Crystal record: Au2AgIn (Pmmn)

The starting structure is a calculated one from the Alexandria database (agm003612874).

Structure relaxed by PBEsol in the program VASP. Relaxed separately: the machine-learned potential PET-OMAD-S.

Computing times, on virtual CPUs of a shared Intel Xeon server
Method | k-points | One run
PBEsol (VASP) | 8×6×7 | 2.5 min on 2 CPUs
r2SCAN (VASP) | 8×6×7 | 5.2 min on 6 CPUs
PET-OMAD-S | n/a | under 1 s on 1 CPU
One run is the wall time to compute the 8-atom cell from scratch, at fixed geometry with those k-points, plus any analysis of its bands, orbitals and charges, which differs between methods.

The density of states is a broadened average over interpolated bands, and can be 20% or more from the value at the Fermi level itself.

The crystal is orthorhombic (Pmmn). Its primitive cell in extended XYZ format, in Å:
8
Lattice="4.7213 0 0 0 5.9428 0 0 0 5.0762" pbc="T T T"
Ag 2.361 2.971 3.434
Ag 0 0 1.642
In 2.361 0 3.431
In 0 2.971 1.645
Au 2.361 1.495 0.883
Au 0 1.476 4.193
Au 2.361 4.448 0.883
Au 0 4.466 4.193

Formation energy (eV/atom): PBEsol gives −0.152, PET-OMAD-S gives −0.137
Volume per atom (Å³): PBEsol gives 17.80, PET-OMAD-S gives 17.79
Bulk modulus (GPa): PET-OMAD-S gives 112
Density of states within 0.4 eV of E_F (states/eV per atom): PBEsol gives 0.31

It has no band gap in PBEsol.

At 0 K, PET-OMAD-S finds no imaginary vibration in a supercell of 64 atoms.